Cubic Sr7CaHf8O24 from first principles

This crystal was built from Sr7CaTi8O24 (Pm-3m) by replacing Ti by Hf.

How was it computed?
VASP relaxed the cell in PBE, with PBE PAW potentials (O, Ca_sv, Sr_sv, Hf_pv), a 520 eV cutoff, Gaussian smearing of 0.02 eV. A copy was also relaxed with the machine-learned potential MACE-MPA-0.

Computing times, on virtual CPUs of a shared server
Method | k-points | One run
PBE (VASP) | 3×3×3 | 4.3 min on 6 CPUs
MACE-MPA-0 | n/a | 1.3 s on 1 CPU
One run is the wall time to compute the 40-atom cell from scratch, at fixed geometry with those k-points, plus any analysis of its bands, orbitals and charges, which differs between methods.

A machine-learned potential finds that this structure, once disturbed, distorts and gains at least 44 meV per atom.

Where are the atoms?
data_Sr7CaHf8O24
_symmetry_space_group_name_H-M 'Pm-3m'
_symmetry_Int_Tables_number 221
_cell_length_a 8.268
_cell_length_b 8.268
_cell_length_c 8.268
_cell_angle_alpha 90
_cell_angle_beta 90
_cell_angle_gamma 90
loop_
_atom_site_label
_atom_site_fract_x
_atom_site_fract_y
_atom_site_fract_z
O1 0.2513 0.2513 0.5
O2 0 0.2506 0.2506
Ca1 0.5 0.5 0.5
Hf1 0.2505 0.2505 0.2505
Sr1 0 0.5 0.5
Sr2 0 0 0.5
Sr3 0 0 0

Hf has 6 O at 2.06 to 2.07 Å.

What does the calculation predict?
Property | Method and value
Band gap (eV) | PBE gives 3.73
Formation energy (eV/atom) | PBE gives −3.362, MACE-MPA-0 gives −3.508
Volume per atom (Å³) | PBE gives 14.13, MACE-MPA-0 gives 14.15
Harmonic-mean electron mass (m_e) | PBE gives 0.490

In PBE the gap is direct; the valence edge is mainly O p; the conduction edge is mainly Hf d.

What is known of its stability?
At 0 K, MACE-MPA-0 finds it unstable, with imaginary vibration at the zone centre (down to 176i cm⁻¹).